Relaxed structures: Hg4ZnSeTe4

Films of Hg4ZnSeTe4 with (11-20) faces were cut to different thicknesses. Each has the bulk's composition, and bare surfaces. Indices refer to the conventional cell of the ordered crystal (R3m). The in-plane lattice was held at the bulk's, and all atoms relaxed.

The (11-20) surface of Hg4ZnSeTe4 (R3m), 4.5 Å film, relaxed in PBEsol:
20
Lattice="18.5157 0 0 -1.0888 7.7003 0 0 0 15.245" pbc="T T F"
Te 15.413 3.254 6.144
Te 7.805 4.866 6.177
Te 0.236 6.465 6.19
Se 12.18 0.175 6.412
Te 4.359 1.743 6.405
Hg 17.858 4.031 7.195
Hg 14.541 0.891 7.292
Hg 6.884 2.502 7.29
Hg 10.263 5.531 7.256
Zn 2.496 7.117 7.267
Hg 10.808 1.681 7.989
Zn 3.041 3.267 7.978
Hg 13.997 4.741 7.953
Hg 6.34 6.353 7.955
Hg 18.403 0.181 8.05
Se 11.636 4.025 8.833
Te 3.815 5.593 8.84
Te 8.349 1.016 9.068
Te 0.78 2.615 9.055
Te 14.868 7.105 9.101

The (11-20) surface of Hg4ZnSeTe4 (R3m), 6.7 Å film, relaxed in PBEsol:
30
Lattice="18.5157 0 0 -1.0888 7.7003 0 0 0 17.49" pbc="T T F"
Te 15.175 3.483 6.22
Te 0.173 6.615 6.238
Te 7.663 5.035 6.253
Se 12.042 0.294 6.445
Te 4.189 1.86 6.474
Hg 17.764 4.101 6.908
Hg 14.502 0.93 6.984
Hg 6.811 2.525 6.99
Hg 10.244 5.557 7.068
Zn 2.541 7.117 7.118
Te 8.357 1.026 8.745
Hg 11.195 1.311 8.745
Te 0.719 2.617 8.745
Zn 3.349 2.911 8.745
Se 11.594 4.036 8.745
Hg 14.304 4.348 8.745
Te 3.857 5.579 8.745
Hg 6.724 5.94 8.745
Te 14.93 7.134 8.745
Hg -0.735 7.495 8.745
Hg 10.244 5.557 10.422
Zn 2.541 7.117 10.372
Hg 14.502 0.93 10.506
Hg 6.811 2.525 10.5
Hg 17.764 4.101 10.582
Se 12.042 0.294 11.045
Te 4.189 1.86 11.016
Te 7.663 5.035 11.237
Te 15.175 3.483 11.27
Te 0.173 6.615 11.252

The (11-20) surface of Hg4ZnSeTe4 (R3m), 9.0 Å film, relaxed in PBEsol:
40
Lattice="18.5157 0 0 -1.0888 7.7003 0 0 0 19.735" pbc="T T F"
Te 15.296 3.375 6.091
Te 0.196 6.536 6.133
Te 7.741 4.974 6.17
Se 12.054 0.248 6.457
Te 4.226 1.856 6.497
Hg 17.811 4.071 7.028
Hg 14.47 0.962 7.144
Hg 6.82 2.559 7.149
Zn 2.468 7.148 7.199
Hg 10.211 5.558 7.271
Hg 14.141 4.563 8.294
Hg 11.011 1.588 8.42
Hg 6.527 6.129 8.377
Hg -0.993 7.634 8.381
Zn 3.316 2.974 8.67
Te 3.776 5.637 8.844
Te 0.711 2.632 8.909
Se 11.585 4.126 8.943
Te 8.293 1.086 8.952
Te 14.808 7.196 8.964
Se 12.13 0.276 10.792
Te 15.352 3.346 10.771
Te 7.748 4.936 10.783
Te 0.167 6.482 10.826
Te 4.32 1.787 10.891
Zn 2.771 6.825 11.065
Hg 10.467 5.439 11.315
Hg 14.685 0.713 11.441
Hg 7.072 2.278 11.358
Hg -0.449 3.784 11.354
Hg 10.756 1.708 12.464
Zn 3.012 3.297 12.536
Hg 13.925 4.812 12.591
Hg 6.276 6.409 12.586
Hg 18.356 0.221 12.707
Te 3.682 5.706 13.238
Se 11.509 4.098 13.278
Te 8.286 1.124 13.565
Te 0.74 2.686 13.602
Te 14.751 7.226 13.644
